MgW4Ir5 (P4/mmm)

The starting structure is a calculated one from the Alexandria database (agm006119569).

How was it computed?
The geometry is from r2SCAN (our DFT code, 500 eV cutoff) under symmetry constraints. Single-point runs followed with the hybrid HSE06 (our DFT code). Values from PBEsol (our DFT code) and the machine-learned potential PET-OMAD-S follow a separate relaxation.

Computing times, on virtual CPUs of a shared AMD EPYC server
Method | k-points | One run
r2SCAN (our DFT code) | 11×11×2 | 54 s on 1 CPU
r2SCAN (VASP) | 11×11×2 | not given
PBEsol (our DFT code) | 11×11×2 | 39 s on 1 CPU
OFR2 (VASP) | 11×11×2 | not given
r2SCAN+D3(BJ) (our DFT code) | 11×11×2 | 70 s on 2 CPUs
HSE06 (our DFT code) | 10×10×2 | 82 s on 6 CPUs
HISS (our DFT code) | 10×10×2 | 94 s on 6 CPUs
PET-OMAD-S | n/a | under 1 s on 1 CPU
One run is the wall time to compute the 10-atom cell from scratch, at fixed geometry with those k-points, plus any analysis of its bands, orbitals and charges, which differs between methods.

HSE06 tends to make a metal's bands too wide and its moments too large, so a GGA is often nearer to measurement. The density of states is a broadened average over interpolated bands, and can be 20% or more from the value at the Fermi level itself.

Where are the atoms?
data_MgW4Ir5
_symmetry_space_group_name_H-M 'P4/mmm'
_symmetry_Int_Tables_number 123
_cell_length_a 2.789
_cell_length_b 2.789
_cell_length_c 19.162
_cell_angle_alpha 90
_cell_angle_beta 90
_cell_angle_gamma 90
loop_
_atom_site_label
_atom_site_fract_x
_atom_site_fract_y
_atom_site_fract_z
Mg1 0 0 0
W1 0 0 0.1954
W2 0 0 0.3986
Ir1 0.5 0.5 0.5
Ir2 0.5 0.5 0.1012
Ir3 0.5 0.5 0.2982

What is known of its stability?
At 0 K, PBEsol finds no imaginary vibration at the zone centre.

What does the calculation predict?
Property | r2SCAN | HSE06 | PBEsol | PET-OMAD-S
Formation energy (eV/atom) | −0.315 | n/a | −0.305 | −0.280
Volume per atom (Å³) | 14.90 | n/a | 14.76 | 14.79
Bulk modulus (GPa) | n/a | n/a | 286 | 263
Density of states at E_F (states/eV per atom) | 0.43 | 0.36 | 0.46 | n/a
Shear modulus (GPa) | n/a | n/a | 165 | 147
Debye temperature from elasticity (K) | n/a | n/a | 393 | 372
Highest phonon at Γ (cm⁻¹) | n/a | n/a | 304 | 292

It has no band gap in r2SCAN, and the states at the Fermi level are mainly W d and Ir d. It has none in HSE06 or HISS either.